Relaxed structures: Zn2AsBr

In a sheet of Zn2AsBr, one As atom in 9 was replaced by S or Se. All runs used one cell of 36 atoms, in which the atoms and the in-plane lattice relaxed.

A sheet of Zn2AsBr, relaxed in PBE (GPAW):
36
Lattice="12.4827 0 0 -6.2413 10.8103 0 0 0 16.7134" pbc="T T F"
Br 2.08 1.201 6.515
Br 6.241 1.201 6.515
Br 10.402 1.201 6.515
Br 0 4.805 6.515
Br 4.161 4.805 6.515
Br 8.322 4.805 6.515
Br -2.08 8.408 6.515
Br 2.08 8.408 6.515
Br 6.241 8.408 6.515
Zn 0 2.402 7.76
Zn 4.161 2.402 7.76
Zn 8.322 2.402 7.76
Zn -2.08 6.006 7.76
Zn 2.08 6.006 7.76
Zn 6.241 6.006 7.76
Zn -4.161 9.609 7.76
Zn 0 9.609 7.76
Zn 4.161 9.609 7.76
As 0 2.402 10.136
As 4.161 2.402 10.136
As 8.322 2.402 10.136
As -2.08 6.006 10.136
As 2.08 6.006 10.136
As 6.241 6.006 10.136
As -4.161 9.609 10.136
As 0 9.609 10.136
As 4.161 9.609 10.136
Zn 0 0 10.168
Zn 4.161 0 10.168
Zn 8.322 0 10.168
Zn -2.08 3.603 10.168
Zn 2.08 3.603 10.168
Zn 6.241 3.603 10.168
Zn -4.161 7.207 10.168
Zn 0 7.207 10.168
Zn 4.161 7.207 10.168

S substituting for As in a sheet of Zn2AsBr, 1 in 9, spin-polarized, relaxed in PBE (GPAW):
36
Lattice="12.4528 0 0 -6.2264 10.7844 0 0 0 16.7134" pbc="T T F"
Br 2.119 1.173 6.524
Br 6.226 1.192 6.526
Br 10.334 1.173 6.524
Br 0 4.843 6.524
Br -2.07 8.391 6.526
Br 2.07 8.391 6.526
Br 4.167 4.803 6.561
Br 8.285 4.803 6.561
Br 6.226 8.369 6.561
Zn 0 2.397 7.438
Zn 4.183 2.39 7.757
Zn 8.27 2.39 7.757
Zn -2.086 6.023 7.757
Zn 2.086 6.023 7.757
Zn 6.226 5.991 7.8
Zn -4.129 9.562 7.757
Zn 0 9.586 7.759
Zn 4.129 9.562 7.757
S 0 2.397 9.78
Zn 0 0.022 10.138
Zn -2.057 3.584 10.138
Zn 2.057 3.584 10.138
As 0 9.586 10.146
As 4.133 2.387 10.152
As 8.32 2.387 10.152
As -2.058 5.98 10.152
As 2.058 5.98 10.152
As 6.226 5.991 10.192
Zn 0 7.197 10.212
As -4.152 9.607 10.152
As 4.152 9.607 10.152
Zn -2.069 10.781 10.212
Zn 2.069 10.781 10.212
Zn 6.226 3.6 10.254
Zn 4.155 7.187 10.254
Zn 8.297 7.187 10.254

Se substituting for As in a sheet of Zn2AsBr, 1 in 9, spin-polarized, relaxed in PBE (GPAW):
36
Lattice="12.5084 0 0 -6.2542 10.8326 0 0 0 16.7134" pbc="T T F"
Br 2.157 1.162 6.517
Br 6.254 1.192 6.527
Br 10.352 1.162 6.517
Br 0 4.898 6.517
Br -2.074 8.431 6.527
Br 2.074 8.431 6.527
Br 4.182 4.822 6.57
Br 8.326 4.822 6.57
Br 6.254 8.411 6.57
Zn 0 2.407 7.405
Zn 4.2 2.39 7.749
Zn 8.309 2.39 7.749
Zn -2.085 6.053 7.749
Zn 2.085 6.053 7.749
Zn -4.14 9.611 7.749
Zn 4.14 9.611 7.749
Zn 6.254 6.018 7.792
Zn 0 9.629 7.753
Se 0 2.407 9.867
As 4.177 2.391 10.146
As 8.331 2.391 10.146
As -2.074 6.033 10.146
As 2.074 6.033 10.146
As -4.151 9.63 10.146
As 0 9.629 10.14
As 4.151 9.63 10.146
Zn 2.149 3.648 10.168
Zn 6.254 3.621 10.24
Zn 10.359 3.648 10.168
As 6.254 6.018 10.184
Zn 0 7.233 10.215
Zn 4.179 7.216 10.24
Zn 8.33 7.216 10.24
Zn -2.075 10.827 10.215
Zn 2.075 10.827 10.215
Zn 6.254 10.758 10.168
